Crystal record: Ti3Au2 (I4/mmm)

This crystal was built from Nb3Au2 (I4/mmm) by replacing Nb by Ti.

Our DFT code relaxed the cell in r2SCAN, with our DFT code's soft PAW datasets, plane waves to 500 eV, Gaussian smearing of 0.1 eV. That geometry also served for PBEsol+SOC (VASP). A copy was also relaxed with the hybrid HSE06 (our DFT code) and PBEsol (our DFT code).

Computing times, on virtual CPUs of a shared AMD EPYC server
Method | k-points | One run
r2SCAN (our DFT code) | 10×10×10 | 36 s on 1 CPU
PBEsol (our DFT code) | 10×10×10 | 26 s on 1 CPU
PBEsol+SOC (VASP) | 10×10×10 | not given
revTPSS (VASP) | 10×10×10 | not given
r2SCAN-L (VASP) | 10×10×10 | not given
HSE06 (our DFT code) | 8×8×8 | 33 s on 6 CPUs
RPA@r2SCAN (VASP) | n/a | not given
PBEsol+DMFT (w2dynamics) | 12×12×12 | not given
One run is the wall time to compute the 5-atom cell from scratch, at fixed geometry with those k-points, plus any analysis of its bands, orbitals and charges, which differs between methods. The RPA's time for a cell covers about twenty starts of its program, on the primitive cell and several k-meshes, which count as one run. DMFT's k-points and times are for primitive cells, which can have fewer atoms, and one run covers its bands and all the iterations of its loop.

A machine-learned potential finds that this structure, once disturbed, distorts and gains at least 10 meV per atom. HSE06 tends to make a metal's bands too wide and its moments too large, so a GGA is often nearer to measurement. The density of states is a broadened average over interpolated bands, and can be 20% or more from the value at the Fermi level itself.

Property | Method and value
Formation energy (eV/atom) | r2SCAN gives −0.340, HSE06 gives −0.285, PBEsol gives −0.340
Volume per atom (Å³) | r2SCAN gives 16.99, HSE06 gives 16.90, PBEsol gives 16.54
Bulk modulus (GPa) | HSE06 gives 149, PBEsol gives 149
Density of states at E_F (states/eV per atom) | r2SCAN gives 1.19, HSE06 gives 0.85, PBEsol gives 1.27, PBEsol+SOC gives 1.29
Shear modulus (GPa) | PBEsol gives 54
Debye temperature from elasticity (K) | PBEsol gives 292
Highest phonon at Γ (cm⁻¹) | r2SCAN gives 268, HSE06 gives 282, PBEsol gives 272

It has no band gap in r2SCAN, and the states at the Fermi level are mainly Ti d. It has none in HSE06 either. Dynamical mean-field theory (PBEsol+DMFT in w2dynamics; U = 3.7 eV and J = 0.57 eV on Ti d) describes the paramagnet at 600 K. Such results depend on U and J. The paramagnet is a Fermi liquid. It has a mass enhancement of 1.3 and no large unscreened d moment.

At 0 K, r2SCAN finds no imaginary vibration at the zone centre. The RPA's numerical error is about 5 meV per atom in a crystal with a clear gap and 15 in one without, or at times three times that, so it doesn't resolve smaller differences. In RPA@r2SCAN (VASP), at the r2SCAN geometry, this crystal's formation energy from the elements is −0.314 eV/atom.

The crystal is tetragonal (I4/mmm). Its primitive cell in extended XYZ format, in Å:
5
Lattice="0 -3.317 0 -3.317 0 0 1.6585 -1.6585 -7.7217" pbc="T T T"
Ti 0 0 0
Ti -1.658 -1.658 -1.628
Ti 0 -3.317 -6.093
Au -1.658 -1.658 -4.717
Au 0 -3.317 -3.005